Relaxed structures: Sn7Si

Biaxial strain was applied to Sn7Si in the (11-20) plane. Positive strain is tensile. Indices refer to the conventional cell of the ordered crystal (R3m). On the cubic axes of the simpler crystal in which Si and Sn aren't told apart, (11-20) is of the type {110}. The atoms and the rest of the lattice relaxed, so that the only stress is the imposed one.

Sn7Si (R3m), relaxed in HSEsol:
{"group": "R3m", "cell": {"a": 4.496, "c": 44.061}, "sites": [["Si", "3a", 0, 0, 0.1874], ["Sn", "3a", 0, 0, 0.2461], ["Sn", "3a", 0, 0, 0.4401], ["Sn", "3a", 0, 0, 0.504], ["Sn", "3a", 0, 0, 0.6876], ["Sn", "3a", 0, 0, 0.7511], ["Sn", "3a", 0, 0, 0.9351], ["Sn", "3a", 0, 0, 0.9986]]}

Sn7Si (R3m), -0.75% biaxial strain in the (11-20) plane, relaxed in r2SCAN:
{"group": "Cm", "cell": {"a": 7.817, "b": 4.568, "c": 14.987, "beta": 100.01}, "sites": [["Si", "2a", 0.1871, 0, 0.5624], ["Sn", "2a", 0.0045, 0.5, 0.512], ["Sn", "2a", 0.1868, 0.5, 0.0625], ["Sn", "2a", 0.2466, 0, 0.7385], ["Sn", "2a", 0.2521, 0.5, 0.2535], ["Sn", "2a", 0.434, 0.5, 0.8051], ["Sn", "2a", 0.4395, 0, 0.32], ["Sn", "2a", 0.4994, 0.5, 0.9959]]}

Sn7Si (R3m), -0.75% biaxial strain in the (11-20) plane, relaxed in PBEsol:
{"group": "Cm", "cell": {"a": 7.78, "b": 4.551, "c": 14.944, "beta": 99.99}, "sites": [["Si", "2a", 0.1869, 0, 0.562], ["Sn", "2a", 0.0048, 0.5, 0.5123], ["Sn", "2a", 0.1867, 0.5, 0.0627], ["Sn", "2a", 0.2464, 0, 0.7381], ["Sn", "2a", 0.2524, 0.5, 0.2536], ["Sn", "2a", 0.4337, 0.5, 0.8051], ["Sn", "2a", 0.4397, 0, 0.3205], ["Sn", "2a", 0.4995, 0.5, 0.9958]]}

Sn7Si (R3m), -0.75% biaxial strain in the (11-20) plane, relaxed in HSE06:
{"group": "Cm", "cell": {"a": 7.806, "b": 4.562, "c": 14.953, "beta": 100.02}, "sites": [["Si", "2a", 0.187, 0, 0.5621], ["Sn", "2a", 0.0046, 0.5, 0.5123], ["Sn", "2a", 0.1868, 0.5, 0.0626], ["Sn", "2a", 0.2466, 0, 0.7384], ["Sn", "2a", 0.2522, 0.5, 0.2536], ["Sn", "2a", 0.4339, 0.5, 0.805], ["Sn", "2a", 0.4396, 0, 0.3202], ["Sn", "2a", 0.4995, 0.5, 0.9959]]}

Sn7Si (R3m), -0.75% biaxial strain in the (11-20) plane, relaxed in HSEsol:
{"group": "Cm", "cell": {"a": 7.729, "b": 4.518, "c": 14.803, "beta": 100.02}, "sites": [["Si", "2a", 0.1869, 0, 0.5618], ["Sn", "2a", 0.0046, 0.5, 0.5123], ["Sn", "2a", 0.1867, 0.5, 0.0626], ["Sn", "2a", 0.2466, 0, 0.7385], ["Sn", "2a", 0.2523, 0.5, 0.2536], ["Sn", "2a", 0.4338, 0.5, 0.8051], ["Sn", "2a", 0.4396, 0, 0.3202], ["Sn", "2a", 0.4995, 0.5, 0.996]]}

Sn7Si (R3m), +0.75% biaxial strain in the (11-20) plane, relaxed in r2SCAN:
{"group": "Cm", "cell": {"a": 7.935, "b": 4.527, "c": 15.213, "beta": 100.01}, "sites": [["Si", "2a", 0.312, 0.5, 0.4369], ["Sn", "2a", 0.0023, 0, 0.0045], ["Sn", "2a", 0.0593, 0.5, 0.6796], ["Sn", "2a", 0.0639, 0, 0.1945], ["Sn", "2a", 0.2498, 0, 0.747], ["Sn", "2a", 0.2544, 0.5, 0.2619], ["Sn", "2a", 0.3117, 0, 0.9371], ["Sn", "2a", 0.4966, 0, 0.4885]]}

Sn7Si (R3m), +0.75% biaxial strain in the (11-20) plane, relaxed in PBEsol:
{"group": "Cm", "cell": {"a": 7.898, "b": 4.501, "c": 15.169, "beta": 99.99}, "sites": [["Si", "2a", 0.312, 0.5, 0.4373], ["Sn", "2a", 0.0025, 0, 0.0048], ["Sn", "2a", 0.0592, 0.5, 0.6791], ["Sn", "2a", 0.0636, 0, 0.1944], ["Sn", "2a", 0.2501, 0, 0.747], ["Sn", "2a", 0.2546, 0.5, 0.2625], ["Sn", "2a", 0.3114, 0, 0.9367], ["Sn", "2a", 0.4966, 0, 0.4882]]}

Sn7Si (R3m), +0.75% biaxial strain in the (11-20) plane, relaxed in HSE06:
{"group": "Cm", "cell": {"a": 7.924, "b": 4.521, "c": 15.179, "beta": 100.02}, "sites": [["Si", "2a", 0.3121, 0.5, 0.4372], ["Sn", "2a", 0.0023, 0, 0.0046], ["Sn", "2a", 0.0593, 0.5, 0.6795], ["Sn", "2a", 0.0639, 0, 0.1946], ["Sn", "2a", 0.2498, 0, 0.7469], ["Sn", "2a", 0.2545, 0.5, 0.262], ["Sn", "2a", 0.3116, 0, 0.9371], ["Sn", "2a", 0.4964, 0, 0.4882]]}

Sn7Si (R3m), +0.75% biaxial strain in the (11-20) plane, relaxed in HSEsol:
{"group": "Cm", "cell": {"a": 7.846, "b": 4.475, "c": 15.026, "beta": 100.02}, "sites": [["Si", "2a", 0.3121, 0.5, 0.4375], ["Sn", "2a", 0.0023, 0, 0.0045], ["Sn", "2a", 0.0593, 0.5, 0.6795], ["Sn", "2a", 0.0638, 0, 0.1945], ["Sn", "2a", 0.2499, 0, 0.7469], ["Sn", "2a", 0.2544, 0.5, 0.2619], ["Sn", "2a", 0.3116, 0, 0.937], ["Sn", "2a", 0.4965, 0, 0.4883]]}

Sn7Si (R3m), +1.5% biaxial strain in the (11-20) plane, relaxed in r2SCAN:
{"group": "Cm", "cell": {"a": 7.994, "b": 4.507, "c": 15.326, "beta": 100.01}, "sites": [["Si", "2a", 0.1884, 0, 0.5634], ["Sn", "2a", 0.003, 0.5, 0.5114], ["Sn", "2a", 0.189, 0.5, 0.0631], ["Sn", "2a", 0.245, 0, 0.7378], ["Sn", "2a", 0.2493, 0.5, 0.2528], ["Sn", "2a", 0.437, 0.5, 0.8057], ["Sn", "2a", 0.4413, 0, 0.3206], ["Sn", "2a", 0.4969, 0.5, 0.9952]]}

Sn7Si (R3m), +1.5% biaxial strain in the (11-20) plane, relaxed in PBEsol:
{"group": "Cm", "cell": {"a": 7.957, "b": 4.478, "c": 15.282, "beta": 99.99}, "sites": [["Si", "2a", 0.3115, 0.5, 0.437], ["Sn", "2a", 0.0034, 0, 0.0051], ["Sn", "2a", 0.0585, 0.5, 0.6788], ["Sn", "2a", 0.0625, 0, 0.1942], ["Sn", "2a", 0.2511, 0, 0.7472], ["Sn", "2a", 0.2553, 0.5, 0.2628], ["Sn", "2a", 0.3105, 0, 0.9365], ["Sn", "2a", 0.4972, 0, 0.4884]]}

Sn7Si (R3m), +1.5% biaxial strain in the (11-20) plane, relaxed in HSE06:
{"group": "Cm", "cell": {"a": 7.983, "b": 4.503, "c": 15.292, "beta": 100.02}, "sites": [["Si", "2a", 0.1883, 0, 0.5631], ["Sn", "2a", 0.0032, 0.5, 0.5116], ["Sn", "2a", 0.1891, 0.5, 0.0631], ["Sn", "2a", 0.245, 0, 0.7378], ["Sn", "2a", 0.2493, 0.5, 0.2529], ["Sn", "2a", 0.4369, 0.5, 0.8056], ["Sn", "2a", 0.4412, 0, 0.3206], ["Sn", "2a", 0.497, 0.5, 0.9953]]}

Sn7Si (R3m), +1.5% biaxial strain in the (11-20) plane, relaxed in HSEsol:
{"group": "Cm", "cell": {"a": 7.904, "b": 4.455, "c": 15.138, "beta": 100.02}, "sites": [["Si", "2a", 0.1883, 0, 0.5629], ["Sn", "2a", 0.003, 0.5, 0.5115], ["Sn", "2a", 0.1892, 0.5, 0.0632], ["Sn", "2a", 0.245, 0, 0.7379], ["Sn", "2a", 0.2492, 0.5, 0.2529], ["Sn", "2a", 0.4371, 0.5, 0.8057], ["Sn", "2a", 0.4412, 0, 0.3207], ["Sn", "2a", 0.4969, 0.5, 0.9953]]}

Sn7Si (R3m), +1.5% biaxial strain in the (11-20) plane, other dimensions held, relaxed in r2SCAN:
{"group": "Cm", "cell": {"a": 7.994, "b": 4.547, "c": 15.326, "beta": 100.01}, "sites": [["Si", "2a", 0.3119, 0.5, 0.4366], ["Sn", "2a", 0.0024, 0, 0.0045], ["Sn", "2a", 0.0592, 0.5, 0.6797], ["Sn", "2a", 0.0637, 0, 0.1945], ["Sn", "2a", 0.25, 0, 0.747], ["Sn", "2a", 0.2546, 0.5, 0.2619], ["Sn", "2a", 0.3116, 0, 0.9372], ["Sn", "2a", 0.4967, 0, 0.4886]]}

Sn7Si (R3m), +1.5% biaxial strain in the (11-20) plane, other dimensions held, relaxed in PBEsol:
{"group": "Cm", "cell": {"a": 7.957, "b": 4.526, "c": 15.282, "beta": 99.99}, "sites": [["Si", "2a", 0.3118, 0.5, 0.437], ["Sn", "2a", 0.0026, 0, 0.0049], ["Sn", "2a", 0.0591, 0.5, 0.6792], ["Sn", "2a", 0.0636, 0, 0.1944], ["Sn", "2a", 0.2502, 0, 0.747], ["Sn", "2a", 0.2548, 0.5, 0.2624], ["Sn", "2a", 0.3113, 0, 0.9368], ["Sn", "2a", 0.4967, 0, 0.4883]]}

Sn7Si (R3m), +1.5% biaxial strain in the (11-20) plane, other dimensions held, relaxed in HSE06:
{"group": "Cm", "cell": {"a": 7.983, "b": 4.541, "c": 15.292, "beta": 100.02}, "sites": [["Si", "2a", 0.3119, 0.5, 0.4369], ["Sn", "2a", 0.0025, 0, 0.0046], ["Sn", "2a", 0.0592, 0.5, 0.6796], ["Sn", "2a", 0.0638, 0, 0.1946], ["Sn", "2a", 0.25, 0, 0.7469], ["Sn", "2a", 0.2546, 0.5, 0.262], ["Sn", "2a", 0.3115, 0, 0.9371], ["Sn", "2a", 0.4965, 0, 0.4883]]}

Sn7Si (R3m), +1.5% biaxial strain in the (11-20) plane, other dimensions held, relaxed in HSEsol:
{"group": "Cm", "cell": {"a": 7.904, "b": 4.496, "c": 15.138, "beta": 100.02}, "sites": [["Si", "2a", 0.188, 0, 0.5629], ["Sn", "2a", 0.0034, 0.5, 0.5116], ["Sn", "2a", 0.1885, 0.5, 0.0629], ["Sn", "2a", 0.2454, 0, 0.7382], ["Sn", "2a", 0.2499, 0.5, 0.253], ["Sn", "2a", 0.4363, 0.5, 0.8055], ["Sn", "2a", 0.4408, 0, 0.3204], ["Sn", "2a", 0.4975, 0.5, 0.9955]]}
